Trigonal LiCuBi2O6 from first principles

LiCuBi2O6 was modelled from LiNbO3 (R-3c) by replacing Nb by Bi, then replacing 50% of the Li by Cu in an ordered pattern.

Method
The geometry is from PBE (Quantum ESPRESSO, 45 Ry cutoff) under symmetry constraints. Single-point runs followed with SCAN (VASP). Values from the machine-learned potential MACE-MPA-0 follow a separate relaxation.

Computing times, on virtual CPUs of a shared server
Method | k-points | One run
PBE (Quantum ESPRESSO) | 8×8×8 | 3.2 min on 8 CPUs
SCAN (VASP) | 8×8×8 | not given
MACE-MPA-0 | n/a | under 1 s on 1 CPU
One run is the wall time to compute the 10-atom cell from scratch, at fixed geometry with those k-points, plus any analysis of its bands, orbitals and charges, which differs between methods.

The density of states is a broadened average over interpolated bands, and can be 20% or more from the value at the Fermi level itself.

Structure
data_LiCuBi2O6
_symmetry_space_group_name_H-M 'R32'
_symmetry_Int_Tables_number 155
_cell_length_a 5.508
_cell_length_b 5.508
_cell_length_c 14.927
_cell_angle_alpha 90
_cell_angle_beta 90
_cell_angle_gamma 120
loop_
_atom_site_label
_atom_site_fract_x
_atom_site_fract_y
_atom_site_fract_z
Cu1 0 0 0
Li1 0 0 0.5
O1 0 0.3483 0.5
O2 0 0.6558 0
Bi1 0 0 0.246

Properties
Formation energy (eV/atom): PBE gives −0.943, MACE-MPA-0 gives −1.127
Volume per atom (Å³): PBE gives 13.07, MACE-MPA-0 gives 13.33
Bulk modulus (GPa): MACE-MPA-0 gives 80
Density of states within 0.4 eV of E_F (states/eV per atom): PBE gives 0.33, SCAN gives 0.29

It has no band gap in PBE, and the states at the Fermi level are mainly O p and Cu d.

Stability
At 0 K, MACE-MPA-0 finds it unstable, with imaginary vibration at the zone centre (down to 85i cm⁻¹). Its PBE energy of mixing from LiBiO3 and CuBiO3 in the R-3c structure is −4 meV/atom.